Cr7MnO12 (R-3)

The starting structure is that of Mn7CdO12 (R-3), with Mn replaced by Cr, and Cd replaced by Mn.

Method
VASP relaxed the atoms and the lattice in PBE+U, with PBE PAW potentials (O, Cr_pv, Mn_pv), a 520 eV cutoff, Gaussian smearing of 0.05 eV, U = 3.7 eV on Cr d, U = 3.9 eV on Mn d and 4×4×4 k-points along the computed cell's own vectors. r2SCAN was run once at that geometry, with no U, from the same starting spins. Its potential for Cr has the 3p shell in the core. The spins are collinear and spin–orbit coupling is left out, so no moment has an orbital part. An atom's moment is the part within a sphere round it, so the atoms' moments needn't add up to the cell's. In a test, such moments on V to Ni lay typically 0.2 to 0.4 μB from measured ordered moments. In a test, a search of spin orders like the one below ended with antiparallel spins for three in four known antiferromagnets, and with parallel ones for seven in eight ferromagnets.

Computing times, on virtual CPUs of a shared Intel Xeon server
Method | k-points | Work | Runs | Total CPU time
PBE+U (VASP) | 4×4×4 | 1 cell of 20 atoms, relaxed | 6 | 2.2 h
r2SCAN (VASP) | 4×4×4 | 1 cell of 20 atoms, fixed geometry | 1 | 34 min
A total includes any relaxation, mostly from another method's geometry, and further runs for band edges, spin states, other properties or references, whose cells and meshes can differ.

In a metal, r2SCAN tends to overstate moments. The PBE+U formation energy is against the pure elements, each relaxed by the same method but with no U on Cr or Mn. It includes the fitted corrections of Wang et al. (2021) that the Materials Project uses: −0.687 eV for each O, −1.999 eV for each Cr and −1.668 eV for each Mn. In a test on known compounds, such values lay typically 0.05 eV per atom from measured enthalpies, and over 0.18 in one case of ten. It doesn't show whether the crystal is stable against other compounds.

Structure
The crystal is trigonal (R-3). Its 20-atom cell in POSCAR format:
Cr7MnO12
1.0
5.1722 2.9862 2.1871
-5.1722 2.9862 2.1871
0 -5.9723 2.1871
O Cr Mn
12 7 1
Direct
0.7642 0.1354 0.3483
0.3483 0.7642 0.1354
0.1354 0.3483 0.7642
0.2358 0.8646 0.6517
0.6517 0.2358 0.8646
0.8646 0.6517 0.2358
0.86 0.582 0.7282
0.7282 0.86 0.582
0.582 0.7282 0.86
0.14 0.418 0.2718
0.2718 0.14 0.418
0.418 0.2718 0.14
0 0.5 0.5
0.5 0 0.5
0.5 0.5 0
0.5 0 0
0 0.5 0
0 0 0.5
0.5 0.5 0.5
0 0 0

Spin moments in μB, in the same order of atoms:
PBE+U: −0.10 −0.10 −0.10 −0.10 −0.10 −0.10 −0.11 −0.11 −0.11 −0.11 −0.11 −0.11 2.98 2.98 2.98 2.94 2.94 2.94 3.04 4.57
r2SCAN: −0.06 −0.06 −0.06 −0.06 −0.06 −0.06 −0.05 −0.05 −0.05 −0.05 −0.05 −0.05 2.91 2.91 2.91 2.86 2.86 2.86 3.00 4.49

Results
Net spin moment of the 20-atom cell: PBE+U gives 25.00 μB, r2SCAN gives 25.00 μB
Formation energy: PBE+U gives −2.108 eV/atom
Volume: PBE+U gives 10.13 Å³ per atom

In PBE+U the state given has parallel spins, and no gap or one of under 0.1 eV. Its spins started with sizes of 4 μB on Cr and 5 μB on Mn. The crystal was first relaxed from a start with parallel spins, and two other patterns of signs were then tried at that geometry. The first state is the one given. The nearest other had antiparallel spins that don't cancel, with a net moment of 1.00 μB for this cell, and lay 23 meV per atom of Cr or Mn above it. An order that wasn't tried may lie lower. The relaxation kept the symmetry of the atoms and their starting spins. Any distortions of under 0.02 Å were then averaged out.